Relaxed structures: CaPdAgSi2

The outermost plane of Ag on both faces of a (100) film of CaPdAgSi2 was replaced by Cu, Cd or Au. The film has 25 atoms in its cell. They relaxed, at the in-plane lattice that an earlier step gave it.

A (100) film of CaPdAgSi2, about 10 Å thick, relaxed in PBEsol:
25
Lattice="4.2104 0 0 0 10.0069 0 0 0 21.4207" pbc="T T F"
Si 2.105 1.314 6.264
Si 2.105 8.973 6.484
Ca 2.105 4.858 6.644
Ag 0 7.685 6.57
Pd 0 2.366 6.736
Si 0 6.158 8.549
Ag 2.105 2.457 8.626
Pd 2.105 7.493 8.565
Ca 0 10.003 8.636
Si 0 3.817 8.678
Si 2.105 1.099 10.71
Pd 0 2.476 10.71
Ca 2.105 5.024 10.71
Ag 0 7.457 10.71
Si 2.105 8.789 10.71
Si 0 3.817 12.743
Ag 2.105 2.457 12.795
Ca 0 10.003 12.785
Si 0 6.158 12.872
Pd 2.105 7.493 12.856
Pd 0 2.366 14.684
Ca 2.105 4.858 14.777
Ag 0 7.685 14.851
Si 2.105 8.973 14.936
Si 2.105 1.314 15.157

A (100) film of CaPdAgSi2, about 10 Å thick, relaxed in r2SCAN:
25
Lattice="4.2104 0 0 0 10.0069 0 0 0 21.4207" pbc="T T F"
Si 2.105 1.317 6.203
Si 2.105 8.994 6.407
Ag 0 7.685 6.512
Ca 2.105 4.84 6.579
Pd 0 2.371 6.704
Si 0 6.153 8.513
Pd 2.105 7.496 8.536
Ag 2.105 2.452 8.611
Ca 0 9.994 8.608
Si 0 3.827 8.66
Si 2.105 1.084 10.71
Pd 0 2.483 10.71
Ca 2.105 5.03 10.71
Ag 0 7.446 10.71
Si 2.105 8.792 10.71
Ag 2.105 2.452 12.81
Si 0 3.827 12.761
Ca 0 9.994 12.813
Si 0 6.153 12.907
Pd 2.105 7.496 12.885
Pd 0 2.371 14.717
Ca 2.105 4.84 14.842
Ag 0 7.685 14.909
Si 2.105 8.994 15.014
Si 2.105 1.317 15.218

A (100) film of CaPdAgSi2, about 10 Å thick, with Cu for the outermost Ag, relaxed in PBEsol:
25
Lattice="4.2104 0 0 0 10.0069 0 0 0 21.8925" pbc="T T F"
Si 2.105 1.192 6.553
Si 2.105 8.804 6.753
Ca 2.105 4.971 6.9
Pd 0 2.312 6.958
Cu 0 7.742 7.037
Ag 2.105 2.483 8.831
Si 0 6.188 8.781
Pd 2.105 7.498 8.844
Ca 0 0.016 8.868
Si 0 3.83 8.874
Si 2.105 1.155 10.946
Pd 0 2.514 10.946
Ca 2.105 5.015 10.946
Ag 0 7.485 10.946
Si 2.105 8.84 10.946
Ca 0 0.016 13.024
Si 0 3.83 13.018
Pd 2.105 7.498 13.049
Ag 2.105 2.483 13.061
Si 0 6.188 13.111
Pd 0 2.312 14.935
Cu 0 7.742 14.856
Ca 2.105 4.971 14.992
Si 2.105 8.804 15.14
Si 2.105 1.192 15.34

A (100) film of CaPdAgSi2, about 10 Å thick, with Cu for the outermost Ag, relaxed in r2SCAN:
25
Lattice="4.2104 0 0 0 10.0069 0 0 0 21.8925" pbc="T T F"
Si 2.105 1.173 6.488
Si 2.105 8.803 6.686
Ca 2.105 4.98 6.834
Pd 0 2.309 6.918
Cu 0 7.734 6.994
Ca 0 0.012 8.838
Ag 2.105 2.482 8.807
Si 0 3.841 8.848
Si 0 6.186 8.753
Pd 2.105 7.505 8.816
Si 2.105 1.148 10.946
Pd 0 2.524 10.946
Ca 2.105 5.021 10.946
Ag 0 7.483 10.946
Si 2.105 8.851 10.946
Si 0 3.841 13.045
Ca 0 0.012 13.054
Ag 2.105 2.482 13.085
Si 0 6.186 13.14
Pd 2.105 7.505 13.076
Cu 0 7.734 14.899
Pd 0 2.309 14.974
Ca 2.105 4.98 15.058
Si 2.105 8.803 15.206
Si 2.105 1.173 15.405

A (100) film of CaPdAgSi2, about 10 Å thick, with Cd for the outermost Ag, relaxed in PBEsol:
25
Lattice="4.2104 0 0 0 10.0069 0 0 0 21.8925" pbc="T T F"
Cd 0 7.555 6.342
Si 2.105 1.291 6.513
Ca 2.105 4.867 6.821
Si 2.105 8.959 6.845
Pd 0 2.341 6.971
Si 0 6.205 8.711
Ag 2.105 2.48 8.838
Si 0 3.843 8.889
Pd 2.105 7.504 8.913
Ca 0 9.991 8.864
Si 2.105 1.158 10.946
Pd 0 2.521 10.946
Ca 2.105 5.02 10.946
Ag 0 7.466 10.946
Si 2.105 8.855 10.946
Si 0 3.843 13.004
Pd 2.105 7.504 12.98
Ca 0 9.991 13.028
Ag 2.105 2.48 13.054
Si 0 6.205 13.182
Pd 0 2.341 14.922
Si 2.105 8.959 15.047
Ca 2.105 4.867 15.071
Si 2.105 1.291 15.38
Cd 0 7.555 15.55

A (100) film of CaPdAgSi2, about 10 Å thick, with Cd for the outermost Ag, relaxed in r2SCAN:
25
Lattice="4.2104 0 0 0 10.0069 0 0 0 21.8925" pbc="T T F"
Cd 0 7.555 6.264
Si 2.105 1.295 6.448
Ca 2.105 4.848 6.745
Si 2.105 8.984 6.781
Pd 0 2.348 6.936
Si 0 6.196 8.676
Ag 2.105 2.473 8.82
Ca 0 9.98 8.834
Si 0 3.851 8.871
Pd 2.105 7.508 8.886
Si 2.105 1.143 10.946
Pd 0 2.53 10.946
Ca 2.105 5.027 10.946
Ag 0 7.459 10.946
Si 2.105 8.856 10.946
Si 0 3.851 13.021
Pd 2.105 7.508 13.006
Ag 2.105 2.473 13.073
Ca 0 9.98 13.059
Si 0 6.196 13.216
Pd 0 2.348 14.957
Ca 2.105 4.848 15.148
Si 2.105 8.984 15.112
Si 2.105 1.295 15.444
Cd 0 7.555 15.628

A (100) film of CaPdAgSi2, about 10 Å thick, with Au for the outermost Ag, relaxed in PBEsol:
25
Lattice="4.2104 0 0 0 10.0069 0 0 0 21.8925" pbc="T T F"
Si 2.105 1.232 6.514
Si 2.105 8.842 6.647
Au 0 7.657 6.846
Pd 0 2.323 6.949
Ca 2.105 4.979 6.855
Ag 2.105 2.474 8.822
Si 0 6.176 8.806
Ca 0 0.009 8.859
Si 0 3.826 8.865
Pd 2.105 7.51 8.866
Si 2.105 1.158 10.946
Pd 0 2.52 10.946
Ca 2.105 5.009 10.946
Ag 0 7.487 10.946
Si 2.105 8.849 10.946
Ca 0 0.009 13.033
Si 0 3.826 13.027
Pd 2.105 7.51 13.026
Ag 2.105 2.474 13.071
Si 0 6.176 13.086
Pd 0 2.323 14.943
Ca 2.105 4.979 15.037
Au 0 7.657 15.047
Si 2.105 8.842 15.245
Si 2.105 1.232 15.378

A (100) film of CaPdAgSi2, about 10 Å thick, with Au for the outermost Ag, relaxed in r2SCAN:
25
Lattice="4.2104 0 0 0 10.0069 0 0 0 21.8925" pbc="T T F"
Si 2.105 1.218 6.451
Si 2.105 8.85 6.571
Ca 2.105 4.983 6.785
Au 0 7.656 6.802
Pd 0 2.324 6.911
Ca 0 0.005 8.825
Ag 2.105 2.472 8.801
Si 0 3.838 8.838
Si 0 6.173 8.774
Pd 2.105 7.508 8.855
Si 2.105 1.148 10.946
Pd 0 2.529 10.946
Ca 2.105 5.01 10.946
Ag 0 7.481 10.946
Si 2.105 8.859 10.946
Pd 2.105 7.508 13.038
Ca 0 0.005 13.068
Ag 2.105 2.472 13.092
Si 0 3.838 13.054
Si 0 6.173 13.119
Pd 0 2.324 14.981
Ca 2.105 4.983 15.107
Au 0 7.656 15.09
Si 2.105 8.85 15.322
Si 2.105 1.218 15.441
